Relaxed structures: WO3

Superlattices of WO3 and MoO3 were built with (100) interfaces. Each has n planes of W and then n of Mo, and n was varied. Each stands free: its atoms and lattice relaxed, so the two kinds of layer share one in-plane lattice. The two pure crystals are given unstrained, in the same structure.

MoWO6 (P4mm), 1 + 1 superlattice, relaxed in PBE:
{"group": "P4mm", "cell": {"a": 5.313, "c": 4.107}, "sites": [["Mo", "1a", 0, 0, 0.0803], ["O", "1a", 0, 0, 0.4964], ["O", "1b", 0.5, 0.5, 0.499], ["O", "4d", 0.2496, 0.2496, 0.0001], ["W", "1b", 0.5, 0.5, 0.9237]]}

MoO3 (P4/nmm), unstable to distortion according to a learned potential, relaxed in PBE:
{"group": "P4/nmm", "origin": 2, "cell": {"a": 5.273, "c": 4.282}, "sites": [["Mo", "2c", 0.25, 0.25, 0.0891], ["O", "2c", 0.25, 0.25, 0.4865], ["O", "4d", 0, 0, 0]]}
